Computed properties of Sc3IrRhSn (I4/mmm)

This crystal was modelled from Sc3Ir2Sn (P4/mmm) by replacing 50% of the Ir by Rh in an ordered pattern.

The geometry is from r2SCAN (VASP, 450 eV cutoff) under symmetry constraints. Values from PBEsol (Quantum ESPRESSO) and the machine-learned potential SevenNet-0 follow a separate relaxation.

Computing times, on virtual CPUs of a shared Intel Xeon server
Method | k-points | One run
r2SCAN (VASP) | 8×8×8 | not given
PBEsol (Quantum ESPRESSO) | 8×8×8 | 8.9 min on 16 CPUs
v2-sregTM (VASP) | 8×8×8 | not given
SevenNet-0 | n/a | under 1 s on 1 CPU
One run is the wall time to compute the 12-atom cell from scratch, at fixed geometry with those k-points, plus any analysis of its bands, orbitals and charges, which differs between methods.

The density of states is a broadened average over interpolated bands, and can be 20% or more from the value at the Fermi level itself.

{"space_group": "I4/mmm (No. 139)", "abc_angstrom": [4.472, 4.472, 22.547], "angles": [90, 90, 90], "sites": [["Sc", "4d", 0, 0.5, 0.25], ["Sc", "8g", 0, 0.5, 0.1026], ["Sn", "2b", 0, 0, 0.5], ["Sn", "2a", 0, 0, 0], ["Rh", "4e", 0, 0, 0.3246], ["Ir", "4e", 0, 0, 0.1744]]}

Formation energy (eV/atom): r2SCAN gives −0.945, PBEsol gives −0.886, SevenNet-0 gives −0.939
Volume per atom (Å³): r2SCAN gives 18.79, PBEsol gives 18.19, SevenNet-0 gives 18.99
Bulk modulus (GPa): SevenNet-0 gives 117
Density of states within 0.4 eV of E_F (states/eV per atom): r2SCAN gives 0.45, PBEsol gives 0.50

It has no band gap in r2SCAN.

At 0 K, SevenNet-0 finds no imaginary vibration in a supercell of 48 atoms. Its r2SCAN energy of mixing from Sc3Ir2Sn and Sc3Rh2Sn in the P4/mmm structure is −6 meV/atom.